Computed properties of MoCrB8 (C2/m)

The starting structure is that of CrB4 (Immm), with half of the Cr replaced by Mo in one ordered arrangement.

How was it computed?
We optimised the atoms and lattice with plane-wave PBEsol in GPAW, keeping the symmetry. For comparison we relaxed it with the machine-learned potential PET-OMat-S.

Computing times, on virtual CPUs of a shared server
Method | k-points | One run
PBEsol (GPAW) | 12×12×4 | 3.6 min on 4 CPUs
PET-OMat-S | n/a | under 1 s on 1 CPU
One run is the wall time to compute the 10-atom cell from scratch, at fixed geometry with those k-points, plus any analysis of its bands, orbitals and charges, which differs between methods.

The density of states is a broadened average over interpolated bands, and can be 20% or more from the value at the Fermi level itself. The properties listed below are for a state with no moment on Cr.

Where are the atoms?
The crystal is monoclinic (C2/m). Its primitive cell in POSCAR format:
MoCrB8
1.0
-1.4446 -0.5483 3.673
1.4446 -0.5483 3.673
0 7.4021 0.0006
B Cr Mo
8 1 1
Direct
0.0742 0.0742 0.7232
0.2673 0.2673 0.9162
0.231 0.231 0.5704
0.4249 0.4249 0.7598
0.5751 0.5751 0.2402
0.769 0.769 0.4296
0.7327 0.7327 0.0838
0.9258 0.9258 0.2768
0.5 0.5 0.5
0 0 0

What does the calculation predict?
Property | Method and value
Formation energy (eV/atom) | PET-OMat-S gives −0.181
Volume per atom (Å³) | PBEsol gives 7.86, PET-OMat-S gives 8.02
Bulk modulus (GPa) | PET-OMat-S gives 256
Density of states at E_F (states/eV per atom) | PBEsol gives 0.10

It has no band gap in PBEsol, and the states at the Fermi level are mainly Cr d and Mo d.

What is known of its stability?
At 0 K, PET-OMat-S finds it unstable, with imaginary vibration in a supercell of 40 atoms (down to 84i cm⁻¹).